Relaxed structures: SiC

Biaxial strain was applied to SiC in the (11-20) plane. Positive strain is tensile. The atoms and the rest of the lattice relaxed, so that the only stress is the imposed one.

SiC (P63mc), -1.6% biaxial strain in the (11-20) plane, relaxed in PBEsol (Quantum ESPRESSO):
{"group": "Cmc2_1", "cell": {"a": 3.094, "b": 5.242, "c": 4.966}, "sites": [["C", "4a", 0, 0.3312, 0.1239], ["Si", "4a", 0, 0.3331, 0.5011]]}

SiC (P63mc), -1.6% biaxial strain in the (11-20) plane, relaxed in PBE+D4 (VASP):
{"group": "Cmc2_1", "cell": {"a": 3.089, "b": 5.235, "c": 4.96}, "sites": [["C", "4a", 0, 0.3312, 0.1239], ["Si", "4a", 0, 0.3331, 0.5011]]}

SiC (P63mc), -1.6% biaxial strain in the (11-20) plane, relaxed in r2SCAN+D4 (VASP):
{"group": "Cmc2_1", "cell": {"a": 3.083, "b": 5.227, "c": 4.954}, "sites": [["C", "4a", 0, 0.3314, 0.124], ["Si", "4a", 0, 0.3332, 0.501]]}

SiC (P63mc), -0.8% biaxial strain in the (11-20) plane, relaxed in PBEsol (Quantum ESPRESSO):
{"group": "Cmc2_1", "cell": {"a": 3.084, "b": 5.284, "c": 5.007}, "sites": [["C", "4a", 0, 0.3323, 0.1243], ["Si", "4a", 0, 0.3332, 0.5007]]}

SiC (P63mc), -0.8% biaxial strain in the (11-20) plane, relaxed in PBE+D4 (VASP):
{"group": "Cmc2_1", "cell": {"a": 3.08, "b": 5.278, "c": 5.001}, "sites": [["C", "4a", 0, 0.3324, 0.1243], ["Si", "4a", 0, 0.3332, 0.5007]]}

SiC (P63mc), -0.8% biaxial strain in the (11-20) plane, relaxed in r2SCAN+D4 (VASP):
{"group": "Cmc2_1", "cell": {"a": 3.075, "b": 5.27, "c": 4.994}, "sites": [["C", "4a", 0, 0.3324, 0.1243], ["Si", "4a", 0, 0.3332, 0.5007]]}

SiC (P63mc), +0.8% biaxial strain in the (11-20) plane, relaxed in PBE+D4 (VASP):
{"group": "Cmc2_1", "cell": {"a": 3.064, "b": 5.363, "c": 5.081}, "sites": [["C", "4a", 0, 0.3342, 0.6248], ["Si", "4a", 0, 0.3334, 0.0002]]}

SiC (P63mc), +0.8% biaxial strain in the (11-20) plane, relaxed in r2SCAN+D4 (VASP):
{"group": "Cmc2_1", "cell": {"a": 3.06, "b": 5.355, "c": 5.075}, "sites": [["C", "4a", 0, 0.3341, 0.6248], ["Si", "4a", 0, 0.3334, 0.0002]]}

SiC (P63mc), +1.6% biaxial strain in the (11-20) plane, relaxed in PBE+D4 (VASP):
{"group": "Cmc2_1", "cell": {"a": 3.058, "b": 5.405, "c": 5.122}, "sites": [["C", "4a", 0, 0.3349, 0.625], ["Si", "4a", 0, 0.3335, 0]]}

SiC (P63mc), +1.6% biaxial strain in the (11-20) plane, relaxed in r2SCAN+D4 (VASP):
{"group": "Cmc2_1", "cell": {"a": 3.054, "b": 5.397, "c": 5.115}, "sites": [["C", "4a", 0, 0.3348, 0.625], ["Si", "4a", 0, 0.3334, 0]]}

SiC (P63mc), +1.6% biaxial strain in the (11-20) plane, other dimensions held, relaxed in PBEsol (Quantum ESPRESSO):
{"group": "Cmc2_1", "cell": {"a": 3.075, "b": 5.412, "c": 5.128}, "sites": [["C", "4a", 0, 0.3346, 0.6249], ["Si", "4a", 0, 0.3335, 0.0001]]}

SiC (P63mc), +1.6% biaxial strain in the (11-20) plane, other dimensions held, relaxed in PBE+D4 (VASP):
{"group": "Cmc2_1", "cell": {"a": 3.072, "b": 5.405, "c": 5.122}, "sites": [["C", "4a", 0, 0.3346, 0.6249], ["Si", "4a", 0, 0.3334, 0.0001]]}

SiC (P63mc), +1.6% biaxial strain in the (11-20) plane, other dimensions held, relaxed in r2SCAN+D4 (VASP):
{"group": "Cmc2_1", "cell": {"a": 3.067, "b": 5.397, "c": 5.115}, "sites": [["C", "4a", 0, 0.3345, 0.6249], ["Si", "4a", 0, 0.3334, 0.0001]]}
